Relaxed structures: TiPtAl

One point defect at a time was put into TiPtAl: Ti vacancy; Al-on-Ti antisite; Pt vacancy. The perfect cell has 36 atoms. Its lattice was held, and the atoms relaxed.

A neutral Ti vacancy in TiPtAl (P63/mmc), 36-atom cell, relaxed in r2SCAN:
{"group": "P-31m", "cell": {"a": 7.635, "c": 10.871}, "sites": [["Al", "6k", 0, 0.313, 0.104], ["Al", "6k", 0, 0.3349, 0.6183], ["Pt", "6k", 0, 0.3321, 0.3723], ["Pt", "6k", 0, 0.3448, 0.864], ["Ti", "1b", 0, 0, 0.5], ["Ti", "2c", "1/3", "2/3", 0], ["Ti", "2d", "1/3", "2/3", 0.5], ["Ti", "2e", 0, 0, 0.2554], ["Ti", "4h", "1/3", "2/3", 0.2452]]}

A neutral Ti vacancy in TiPtAl (P63/mmc), 36-atom cell, relaxed in PBEsol:
{"group": "P-31m", "cell": {"a": 7.622, "c": 10.738}, "sites": [["Al", "6k", 0, 0.3112, 0.1047], ["Al", "6k", 0, 0.3352, 0.6166], ["Pt", "6k", 0, 0.3317, 0.3698], ["Pt", "6k", 0, 0.347, 0.8637], ["Ti", "1b", 0, 0, 0.5], ["Ti", "2c", "1/3", "2/3", 0], ["Ti", "2d", "1/3", "2/3", 0.5], ["Ti", "2e", 0, 0, 0.2574], ["Ti", "4h", "1/3", "2/3", 0.2452]]}

A neutral Al-on-Ti antisite in TiPtAl (P63/mmc), 36-atom cell, relaxed in r2SCAN:
{"group": "P-31m", "cell": {"a": 7.635, "c": 10.871}, "sites": [["Al", "1a", 0, 0, 0], ["Al", "6k", 0, 0.3329, 0.1273], ["Al", "6k", 0, 0.3359, 0.6251], ["Pt", "6k", 0, 0.3306, 0.8787], ["Pt", "6k", 0, 0.3318, 0.3738], ["Ti", "1b", 0, 0, 0.5], ["Ti", "2c", "1/3", "2/3", 0], ["Ti", "2d", "1/3", "2/3", 0.5], ["Ti", "2e", 0, 0, 0.2595], ["Ti", "4h", "1/3", "2/3", 0.2457]]}

A neutral Al-on-Ti antisite in TiPtAl (P63/mmc), 36-atom cell, relaxed in PBEsol:
{"group": "P-31m", "cell": {"a": 7.622, "c": 10.738}, "sites": [["Al", "1a", 0, 0, 0], ["Al", "6k", 0, 0.3331, 0.1281], ["Al", "6k", 0, 0.3363, 0.626], ["Pt", "6k", 0, 0.3308, 0.8789], ["Pt", "6k", 0, 0.3316, 0.3747], ["Ti", "1b", 0, 0, 0.5], ["Ti", "2c", "1/3", "2/3", 0], ["Ti", "2d", "1/3", "2/3", 0.5], ["Ti", "2e", 0, 0, 0.2607], ["Ti", "4h", "1/3", "2/3", 0.2448]]}

A neutral Pt vacancy in TiPtAl (P63/mmc), 36-atom cell, relaxed in r2SCAN:
{"group": "P-62m", "cell": {"a": 7.635, "c": 10.871}, "sites": [["Al", "2e", 0, 0, 0.2516], ["Al", "3f", 0, 0.707, 0], ["Al", "3g", 0, 0.6666, 0.5], ["Al", "4h", "1/3", "2/3", 0.2574], ["Pt", "1b", 0, 0, 0.5], ["Pt", "2c", "1/3", "2/3", 0], ["Pt", "2d", "1/3", "2/3", 0.5], ["Pt", "6i", 0, 0.6735, 0.2384], ["Ti", "6i", 0, 0.3334, 0.3755], ["Ti", "6i", 0, 0.3516, 0.1248]]}

A neutral Pt vacancy in TiPtAl (P63/mmc), 36-atom cell, relaxed in PBEsol:
{"group": "P-62m", "cell": {"a": 7.622, "c": 10.738}, "sites": [["Al", "2e", 0, 0, 0.246], ["Al", "3f", 0, 0.7109, 0], ["Al", "3g", 0, 0.6663, 0.5], ["Al", "4h", "1/3", "2/3", 0.2563], ["Pt", "1b", 0, 0, 0.5], ["Pt", "2c", "1/3", "2/3", 0], ["Pt", "2d", "1/3", "2/3", 0.5], ["Pt", "6i", 0, 0.6733, 0.2404], ["Ti", "6i", 0, 0.3325, 0.3746], ["Ti", "6i", 0, 0.3537, 0.1238]]}
